Relaxed structures: In2Ga2SeTe3

Shear strain was applied to In2Ga2SeTe3 between [010] and [100]. The strain is the decrease of the right angle between them, in hundredths of a radian. Indices refer to the conventional cell of the ordered crystal (Fmm2). On the tetragonal axes of the simpler crystal in which Se and Te aren't told apart, [010] is of the type <110> and [100] is of the type <001>. Only the atoms relaxed in the strained cells.

In2Ga2SeTe3 (Fmm2), +1.8% shear strain between [010] and [100], relaxed in PBE (VASP):
{"group": "C2", "cell": {"a": 6.714, "b": 12.08, "c": 6.806, "beta": 118.52}, "sites": [["Ga", "4c", 0.244, 0.9971, 0.0017], ["In", "2b", 0, 0.2458, 0.5], ["In", "2b", 0, 0.7483, 0.5], ["Se", "2a", 0, 0.8442, 0], ["Te", "2a", 0, 0.1737, 0], ["Te", "4c", 0.1684, 0.497, 0.3433]]}

In2Ga2SeTe3 (Fmm2), +3.6% shear strain between [010] and [100], relaxed in PBE (VASP):
{"group": "C2", "cell": {"a": 6.715, "b": 12.08, "c": 6.754, "beta": 117.73}, "sites": [["Ga", "4c", 0.2448, 0.9971, 0.0036], ["In", "2b", 0, 0.2428, 0.5], ["In", "2b", 0, 0.7514, 0.5], ["Se", "2a", 0, 0.8442, 0], ["Te", "2a", 0, 0.1736, 0], ["Te", "4c", 0.1654, 0.4969, 0.3434]]}

In2Ga2SeTe3 (Fmm2), +5.4% shear strain between [010] and [100], relaxed in PBE (VASP):
{"group": "C2", "cell": {"a": 6.716, "b": 12.08, "c": 6.701, "beta": 116.93}, "sites": [["Ga", "4c", 0.2457, 0.997, 0.0057], ["In", "2b", 0, 0.2399, 0.5], ["In", "2b", 0, 0.7549, 0.5], ["Se", "2a", 0, 0.8441, 0], ["Te", "2a", 0, 0.1734, 0], ["Te", "4c", 0.1625, 0.4969, 0.343]]}
